Relaxed structures: CdS

Films of CdS with (010) faces were cut to different thicknesses. Each has the bulk's composition, and bare surfaces. The in-plane lattice was held at the bulk's, and all atoms relaxed.

CdS (Pmmn), relaxed in HSE06:
{"group": "Pmmn", "origin": 2, "cell": {"a": 4.199, "b": 12.87, "c": 6.195}, "sites": [["Cd", "2a", 0.25, 0.25, 0.0944], ["Cd", "4e", 0.25, 0.6041, 0.4104], ["S", "2b", 0.25, 0.75, 0.1389], ["S", "4e", 0.25, 0.0972, 0.3548]]}

The (010) surface of CdS (Pmmn), 6.4 Å film, relaxed in HSE06:
6
Lattice="6.1945 0 0 0 4.1991 0 0 0 16.9" pbc="T T F"
S 2.251 2.1 6.354
Cd 3.475 0 6.796
S 5.414 0 8.45
Cd 0.754 2.1 8.45
Cd 3.475 0 10.104
S 2.251 2.1 10.546

The (010) surface of CdS (Pmmn), 6.4 Å film, relaxed in PBEsol:
6
Lattice="6.1569 0 0 0 4.1484 0 0 0 16.9" pbc="T T F"
S 2.228 2.074 6.356
Cd 3.442 0 6.856
S 5.402 0 8.45
Cd 0.769 2.074 8.45
Cd 3.442 0 10.044
S 2.228 2.074 10.544

The (010) surface of CdS (Pmmn), 6.4 Å film, relaxed in r2SCAN:
6
Lattice="6.163 0 0 0 4.186 0 0 0 16.9" pbc="T T F"
S 2.23 2.093 6.337
Cd 3.451 0 6.814
S 5.4 0 8.45
Cd 0.766 2.093 8.45
Cd 3.451 0 10.086
S 2.23 2.093 10.563

The (010) surface of CdS (Pmmn), 12.7 Å film, relaxed in HSE06:
12
Lattice="6.1945 0 0 0 4.1991 0 0 0 23.26" pbc="T T F"
S 2.177 2.1 6.304
Cd 3.351 0 6.858
Cd 0.626 2.1 8.311
S 5.346 0 8.409
S 2.234 2.1 10.331
Cd 3.726 0 10.358
S 3.961 0 12.929
Cd 2.469 2.1 12.902
Cd 5.569 0 14.949
S 0.849 2.1 14.851
Cd 2.844 2.1 16.402
S 4.017 0 16.956

The (010) surface of CdS (Pmmn), 12.7 Å film, relaxed in PBEsol:
12
Lattice="6.1569 0 0 0 4.1484 0 0 0 23.26" pbc="T T F"
S 2.163 2.074 6.349
Cd 3.317 0 6.969
Cd 0.636 2.074 8.345
S 5.333 0 8.451
S 2.222 2.074 10.346
Cd 3.711 0 10.363
S 3.935 0 12.914
Cd 2.446 2.074 12.897
S 0.824 2.074 14.809
Cd 5.521 0 14.915
Cd 2.84 2.074 16.291
S 3.994 0 16.911

The (010) surface of CdS (Pmmn), 12.7 Å film, relaxed in r2SCAN:
12
Lattice="6.163 0 0 0 4.186 0 0 0 23.26" pbc="T T F"
S 2.139 2.093 6.281
Cd 3.303 0 6.877
Cd 0.616 2.093 8.303
S 5.308 0 8.406
S 2.194 2.093 10.337
Cd 3.698 0 10.354
S 3.969 0 12.923
Cd 2.465 2.093 12.906
S 0.855 2.093 14.854
Cd 5.547 0 14.957
Cd 2.86 2.093 16.383
S 4.024 0 16.979

The (010) surface of CdS (Pmmn), 19.1 Å film, relaxed in HSE06:
18
Lattice="6.1945 0 0 0 4.1991 0 0 0 29.6201" pbc="T T F"
S 2.195 2.1 6.27
Cd 3.374 0 6.808
Cd 0.651 2.1 8.287
S 5.367 0 8.362
Cd 3.727 0 10.291
S 2.244 2.1 10.318
S 4.015 0 12.86
Cd 2.552 2.1 12.91
Cd 5.645 0 14.81
S 0.89 2.1 14.81
Cd 2.552 2.1 16.71
S 4.015 0 16.76
Cd 3.727 0 19.329
S 2.244 2.1 19.302
S 5.367 0 21.258
Cd 0.651 2.1 21.334
Cd 3.374 0 22.812
S 2.195 2.1 23.35

The (010) surface of CdS (Pmmn), 19.1 Å film, relaxed in PBEsol:
18
Lattice="6.1569 0 0 0 4.1484 0 0 0 29.6201" pbc="T T F"
S 2.178 2.074 6.352
Cd 3.338 0 6.956
S 5.353 0 8.44
Cd 0.66 2.074 8.358
Cd 3.708 0 10.33
S 2.229 2.074 10.373
S 3.991 0 12.879
Cd 2.532 2.074 12.945
Cd 5.603 0 14.81
S 0.873 2.074 14.81
S 3.991 0 16.741
Cd 2.532 2.074 16.675
S 2.229 2.074 19.247
Cd 3.708 0 19.29
S 5.353 0 21.18
Cd 0.66 2.074 21.262
Cd 3.338 0 22.664
S 2.178 2.074 23.268

The (010) surface of CdS (Pmmn), 19.1 Å film, relaxed in r2SCAN:
18
Lattice="6.163 0 0 0 4.186 0 0 0 29.6201" pbc="T T F"
S 2.155 2.093 6.243
Cd 3.326 0 6.82
Cd 0.642 2.093 8.276
S 5.329 0 8.351
Cd 3.695 0 10.276
S 2.203 2.093 10.323
S 4.046 0 12.842
Cd 2.574 2.093 12.911
Cd 5.645 0 14.81
S 0.92 2.093 14.81
Cd 2.574 2.093 16.709
S 4.046 0 16.779
Cd 3.695 0 19.344
S 2.203 2.093 19.297
S 5.329 0 21.27
Cd 0.642 2.093 21.344
Cd 3.326 0 22.8
S 2.155 2.093 23.378
